Relaxed structures: InTe

A uniaxial stress strained InTe along [001]. Positive strain is tensile. The atoms and the rest of the lattice relaxed, so that the only stress is the imposed one.

InTe (I4/mcm), relaxed in LDA (GPAW):
{"group": "I4/mcm", "cell": {"a": 8.178, "c": 6.963}, "sites": [["In", "4a", 0, 0, 0.25], ["In", "4b", 0, 0.5, 0.25], ["Te", "8h", 0.1895, 0.3105, 0.5]]}

InTe (I4/mcm), +0.8% uniaxial strain along [001], relaxed in r2SCAN (VASP):
{"group": "I4/mcm", "cell": {"a": 8.579, "c": 7.269}, "sites": [["In", "4a", 0, 0, 0.25], ["In", "4b", 0, 0.5, 0.25], ["Te", "8h", 0.1793, 0.3207, 0.5]]}

InTe (I4/mcm), +0.8% uniaxial strain along [001], relaxed in PBEsol (VASP):
{"group": "I4/mcm", "cell": {"a": 8.304, "c": 7.111}, "sites": [["In", "4a", 0, 0, 0.25], ["In", "4b", 0, 0.5, 0.25], ["Te", "8h", 0.1879, 0.3121, 0.5]]}

InTe (I4/mcm), +0.8% uniaxial strain along [001], relaxed in BEEF-vdW (VASP):
{"group": "I4/mcm", "cell": {"a": 8.752, "c": 7.399}, "sites": [["In", "4a", 0, 0, 0.25], ["In", "4b", 0, 0.5, 0.25], ["Te", "8h", 0.1787, 0.3213, 0.5]]}

InTe (I4/mcm), +1.6% uniaxial strain along [001], relaxed in r2SCAN (VASP):
{"group": "I4/mcm", "cell": {"a": 8.566, "c": 7.326}, "sites": [["In", "4a", 0, 0, 0.25], ["In", "4b", 0, 0.5, 0.25], ["Te", "8h", 0.179, 0.321, 0.5]]}

InTe (I4/mcm), +1.6% uniaxial strain along [001], relaxed in PBEsol (VASP):
{"group": "I4/mcm", "cell": {"a": 8.284, "c": 7.168}, "sites": [["In", "4a", 0, 0, 0.25], ["In", "4b", 0, 0.5, 0.25], ["Te", "8h", 0.1877, 0.3123, 0.5]]}

InTe (I4/mcm), +1.6% uniaxial strain along [001], relaxed in BEEF-vdW (VASP):
{"group": "I4/mcm", "cell": {"a": 8.735, "c": 7.457}, "sites": [["In", "4a", 0, 0, 0.25], ["In", "4b", 0, 0.5, 0.25], ["Te", "8h", 0.1784, 0.3216, 0.5]]}

InTe (I4/mcm), +2.4% uniaxial strain along [001], relaxed in r2SCAN (VASP):
{"group": "I4/mcm", "cell": {"a": 8.547, "c": 7.384}, "sites": [["In", "4a", 0, 0, 0.25], ["In", "4b", 0, 0.5, 0.25], ["Te", "8h", 0.1787, 0.3213, 0.5]]}

InTe (I4/mcm), +2.4% uniaxial strain along [001], relaxed in PBEsol (VASP):
{"group": "I4/mcm", "cell": {"a": 8.231, "c": 7.224}, "sites": [["In", "4a", 0, 0, 0.25], ["In", "4b", 0, 0.5, 0.25], ["Te", "8h", 0.1886, 0.3114, 0.5]]}

InTe (I4/mcm), +2.4% uniaxial strain along [001], relaxed in LDA (GPAW):
{"group": "I4/mcm", "cell": {"a": 8.099, "c": 7.122}, "sites": [["In", "4a", 0, 0, 0.25], ["In", "4b", 0, 0.5, 0.25], ["Te", "8h", 0.1897, 0.3103, 0.5]]}

InTe (I4/mcm), +2.4% uniaxial strain along [001], relaxed in BEEF-vdW (VASP):
{"group": "I4/mcm", "cell": {"a": 8.718, "c": 7.516}, "sites": [["In", "4a", 0, 0, 0.25], ["In", "4b", 0, 0.5, 0.25], ["Te", "8h", 0.1781, 0.3219, 0.5]]}

InTe (I4/mcm), +2.4% uniaxial strain along [001], other dimensions held, relaxed in r2SCAN (VASP):
{"group": "I4/mcm", "cell": {"a": 8.601, "c": 7.384}, "sites": [["In", "4a", 0, 0, 0.25], ["In", "4b", 0, 0.5, 0.25], ["Te", "8h", 0.1777, 0.3223, 0.5]]}

InTe (I4/mcm), +2.4% uniaxial strain along [001], other dimensions held, relaxed in PBEsol (VASP):
{"group": "I4/mcm", "cell": {"a": 8.323, "c": 7.224}, "sites": [["In", "4a", 0, 0, 0.25], ["In", "4b", 0, 0.5, 0.25], ["Te", "8h", 0.1863, 0.3137, 0.5]]}

InTe (I4/mcm), +2.4% uniaxial strain along [001], other dimensions held, relaxed in BEEF-vdW (VASP):
{"group": "I4/mcm", "cell": {"a": 8.77, "c": 7.516}, "sites": [["In", "4a", 0, 0, 0.25], ["In", "4b", 0, 0.5, 0.25], ["Te", "8h", 0.1772, 0.3228, 0.5]]}
